Mn4Fe4CO (Pmmm)

The starting structure is that of Mn4N (Pm-3m), with N replaced by equal parts of C and O and half of the Mn replaced by Fe in one ordered arrangement.

Structure relaxed by PBEsol in the program VASP. Relaxed separately: the machine-learned potential SevenNet-l3i5.

Computing times, on virtual CPUs of a shared server
Method | k-points | One run
PBEsol (VASP) | 9×9×5 | 4.3 min on 16 CPUs
SevenNet-l3i5 | n/a | 1.3 s on 1 CPU
One run is the wall time to compute the 10-atom cell from scratch, at fixed geometry with those k-points, plus any analysis of its bands, orbitals and charges, which differs between methods.

A machine-learned potential finds that this structure, once disturbed, distorts and gains at least 90 meV per atom. The density of states is a broadened average over interpolated bands, and can be 20% or more from the value at the Fermi level itself. The formation energy's elemental references include diamond-cubic C and antiferromagnetic fcc Mn. The spins were started parallel, and another order may lie lower.

Property | PBEsol | SevenNet-l3i5
Formation energy (eV/atom) | −0.021 | n/a
Spin moment per atom (μB) | 1.84 | n/a
Volume per atom (Å³) | 10.74 | 9.84
Density of states at E_F (states/eV per atom) | 1.16 | n/a

It has no band gap in PBEsol, and the states at the Fermi level are mainly Mn d and Fe d.

At 0 K, SevenNet-l3i5 finds it unstable, with imaginary vibration at the zone centre (down to 613i cm⁻¹).

The crystal is orthorhombic (Pmmm). Its primitive cell in extended XYZ format, in Å:
10
Lattice="3.7553 0 0 0 3.7954 0 0 0 7.5339" pbc="T T T"
C 1.878 1.898 0
O 1.878 1.898 3.767
Mn 0 1.898 0
Mn 1.878 1.898 5.676
Mn 1.878 0 3.767
Mn 1.878 1.898 1.858
Fe 0 0 5.67
Fe 1.878 0 0
Fe 0 0 1.864
Fe 0 1.898 3.767